Relaxed structures: TaTiRu2Co2

Biaxial strain was applied to TaTiRu2Co2 in the (010) plane. Positive strain is tensile. Indices refer to the conventional cell of the ordered crystal (Imm2). On the cubic axes of the simpler crystal in which Co and Ru aren't told apart, (010) is of the type {110}. The atoms and the rest of the lattice relaxed, so that the only stress is the imposed one.

TaTiRu2Co2 (Imm2), unstable to distortion according to a learned potential, relaxed in r2SCAN (VASP):
{"group": "Imm2", "cell": {"a": 4.768, "b": 4.981, "c": 6.918}, "sites": [["Co", "4c", 0.249, 0.5, 0.1216], ["Ru", "4d", 0, 0.25, 0.3748], ["Ta", "2a", 0, 0, 0.0007], ["Ti", "2b", 0, 0.5, 0.7566]]}

TaTiRu2Co2 (Imm2), unstable to distortion according to a learned potential, relaxed in rev-vdW-DF2 (CP2K):
{"group": "Imm2", "cell": {"a": 4.773, "b": 5.013, "c": 6.927}, "sites": [["Co", "4c", 0.2491, 0.5, 0.1218], ["Ru", "4d", 0, 0.2499, 0.3746], ["Ta", "2a", 0, 0, 0.0005], ["Ti", "2b", 0, 0.5, 0.7567]]}

TaTiRu2Co2 (Imm2), -1.5% biaxial strain in the (010) plane, relaxed in r2SCAN (VASP):
{"group": "Imm2", "cell": {"a": 4.697, "b": 5.055, "c": 6.814}, "sites": [["Co", "4c", 0.2488, 0.5, 0.1212], ["Ru", "4d", 0, 0.25, 0.3746], ["Ta", "2a", 0, 0, 0.9995], ["Ti", "2b", 0, 0.5, 0.7588]]}

TaTiRu2Co2 (Imm2), -1.5% biaxial strain in the (010) plane, relaxed in PBEsol (GPAW):
{"group": "Imm2", "cell": {"a": 4.683, "b": 5.024, "c": 6.778}, "sites": [["Co", "4c", 0.2489, 0.5, 0.1215], ["Ru", "4d", 0, 0.2499, 0.3746], ["Ta", "2a", 0, 0, 0.9999], ["Ti", "2b", 0, 0.5, 0.7578]]}

TaTiRu2Co2 (Imm2), -1.5% biaxial strain in the (010) plane, relaxed in rev-vdW-DF2 (CP2K):
{"group": "Imm2", "cell": {"a": 4.701, "b": 5.087, "c": 6.823}, "sites": [["Co", "4c", 0.2489, 0.5, 0.1213], ["Ru", "4d", 0, 0.25, 0.3744], ["Ta", "2a", 0, 0, 0.9995], ["Ti", "2b", 0, 0.5, 0.759]]}

TaTiRu2Co2 (Imm2), -3% biaxial strain in the (010) plane, relaxed in r2SCAN (VASP):
{"group": "Imm2", "cell": {"a": 4.626, "b": 5.134, "c": 6.71}, "sites": [["Co", "4c", 0.2488, 0.5, 0.1208], ["Ru", "4d", 0, 0.2503, 0.3745], ["Ta", "2a", 0, 0, 0.9982], ["Ti", "2b", 0, 0.5, 0.7613]]}

TaTiRu2Co2 (Imm2), -3% biaxial strain in the (010) plane, relaxed in PBEsol (GPAW):
{"group": "Imm2", "cell": {"a": 4.611, "b": 5.099, "c": 6.675}, "sites": [["Co", "4c", 0.2488, 0.5, 0.1209], ["Ru", "4d", 0, 0.2503, 0.3745], ["Ta", "2a", 0, 0, 0.999], ["Ti", "2b", 0, 0.5, 0.7602]]}

TaTiRu2Co2 (Imm2), -3% biaxial strain in the (010) plane, relaxed in rev-vdW-DF2 (CP2K):
{"group": "Imm2", "cell": {"a": 4.629, "b": 5.165, "c": 6.719}, "sites": [["Co", "4c", 0.2487, 0.5, 0.1207], ["Ru", "4d", 0, 0.2503, 0.3743], ["Ta", "2a", 0, 0, 0.9983], ["Ti", "2b", 0, 0.5, 0.7616]]}

TaTiRu2Co2 (Imm2), -4.5% biaxial strain in the (010) plane, relaxed in r2SCAN (VASP):
{"group": "Imm2", "cell": {"a": 4.554, "b": 5.219, "c": 6.606}, "sites": [["Co", "4c", 0.2487, 0.5, 0.1204], ["Ru", "4d", 0, 0.2505, 0.3743], ["Ta", "2a", 0, 0, 0.9966], ["Ti", "2b", 0, 0.5, 0.7641]]}

TaTiRu2Co2 (Imm2), -4.5% biaxial strain in the (010) plane, relaxed in PBEsol (GPAW):
{"group": "Imm2", "cell": {"a": 4.54, "b": 5.181, "c": 6.572}, "sites": [["Co", "4c", 0.2487, 0.5, 0.1204], ["Ru", "4d", 0, 0.2506, 0.3744], ["Ta", "2a", 0, 0, 0.9979], ["Ti", "2b", 0, 0.5, 0.7626]]}

TaTiRu2Co2 (Imm2), -4.5% biaxial strain in the (010) plane, relaxed in rev-vdW-DF2 (CP2K):
{"group": "Imm2", "cell": {"a": 4.558, "b": 5.251, "c": 6.616}, "sites": [["Co", "4c", 0.2486, 0.5, 0.1202], ["Ru", "4d", 0, 0.2507, 0.3742], ["Ta", "2a", 0, 0, 0.997], ["Ti", "2b", 0, 0.5, 0.7643]]}

TaTiRu2Co2 (Imm2), -4.5% biaxial strain in the (010) plane, other dimensions held, relaxed in r2SCAN (VASP):
{"group": "Imm2", "cell": {"a": 4.554, "b": 4.981, "c": 6.606}, "sites": [["Co", "4c", 0.2492, 0.5, 0.1221], ["Ru", "4d", 0, 0.2495, 0.3747], ["Ta", "2a", 0, 0, 0.9983], ["Ti", "2b", 0, 0.5, 0.7581]]}

TaTiRu2Co2 (Imm2), -4.5% biaxial strain in the (010) plane, other dimensions held, relaxed in PBEsol (GPAW):
{"group": "Imm2", "cell": {"a": 4.54, "b": 4.955, "c": 6.572}, "sites": [["Co", "4c", 0.2491, 0.5, 0.1221], ["Ru", "4d", 0, 0.2496, 0.3747], ["Ta", "2a", 0, 0, 0.9989], ["Ti", "2b", 0, 0.5, 0.7575]]}

TaTiRu2Co2 (Imm2), -4.5% biaxial strain in the (010) plane, other dimensions held, relaxed in rev-vdW-DF2 (CP2K):
{"group": "Imm2", "cell": {"a": 4.558, "b": 5.014, "c": 6.616}, "sites": [["Co", "4c", 0.2491, 0.5, 0.1222], ["Ru", "4d", 0, 0.2495, 0.3746], ["Ta", "2a", 0, 0, 0.9983], ["Ti", "2b", 0, 0.5, 0.7581]]}
